Al2SeS (Cmme)

This crystal was modelled from InS (I4/mmm) by replacing In by Al, then making a 2 + 2 superlattice of S and Se (110) planes.

We optimised the atoms and lattice with plane-wave HSE06 in VASP, keeping the symmetry. For comparison we relaxed it with r2SCAN (VASP) and the machine-learned potential PET-OMAD-S.

Computing times, on virtual CPUs of a shared Intel Xeon server
Method | k-points | One run
HSE06 (VASP) | 3×3×2 | 4.9 min on 4 CPUs
r2SCAN (VASP) | 5×5×3 | 4.5 min on 1 CPU
TASK (VASP) | 5×5×3 | 4 min on 1 CPU
PET-OMAD-S | n/a | under 1 s on 1 CPU
One run is the wall time to compute the 16-atom cell from scratch, at fixed geometry with those k-points, plus any analysis of its bands, orbitals and charges, which differs between methods. Semilocal runs correct the energies, forces and stresses of HSE06 (VASP) for a coarse k-mesh, and a single run's time leaves them out.

A machine-learned potential finds that this structure, once disturbed, distorts and gains at least 149 meV per atom. The formation energy's elemental references include the S8 molecule. The HSE06 k-mesh is coarse, which can put its gap about 0.05 eV off.

The crystal is orthorhombic (Cmme). Its primitive cell in extended XYZ format, in Å:
16
Lattice="5.3006 0 0 -2.6503 5.3142 0 0 0 10.5867" pbc="T T T"
Se 0 3.723 10.537
Se 2.65 3.723 2.696
Se 2.65 1.592 10.537
Se 0 1.592 2.696
S 0 3.655 5.346
S 2.65 3.655 7.887
S 2.65 1.659 5.346
S 0 1.659 7.887
Al 0 1.28 10.41
Al 0 1.306 5.364
Al 2.65 1.28 2.823
Al 2.65 1.306 7.869
Al 2.65 4.034 10.41
Al 2.65 4.008 5.364
Al 0 4.034 2.823
Al 0 4.008 7.869

Method | Band gap (eV) | Formation energy (eV/atom) | Volume per atom (Å³) | Harmonic-mean electron mass (m_e)
HSE06 | 1.04 | −0.711 | 18.64 | n/a
r2SCAN | 0.71 | −0.713 | 18.79 | 0.430
PET-OMAD-S | n/a | −0.674 | 18.37 | n/a

In HSE06 the gap is indirect. TASK in the program VASP disagrees on the band gap, giving 1.48 eV. PBEsol in the program VASP disagrees on the band gap, giving 0.27 eV.

At 0 K, PBEsol in the program VASP finds it unstable, with imaginary vibration at the zone centre (down to 107i cm⁻¹).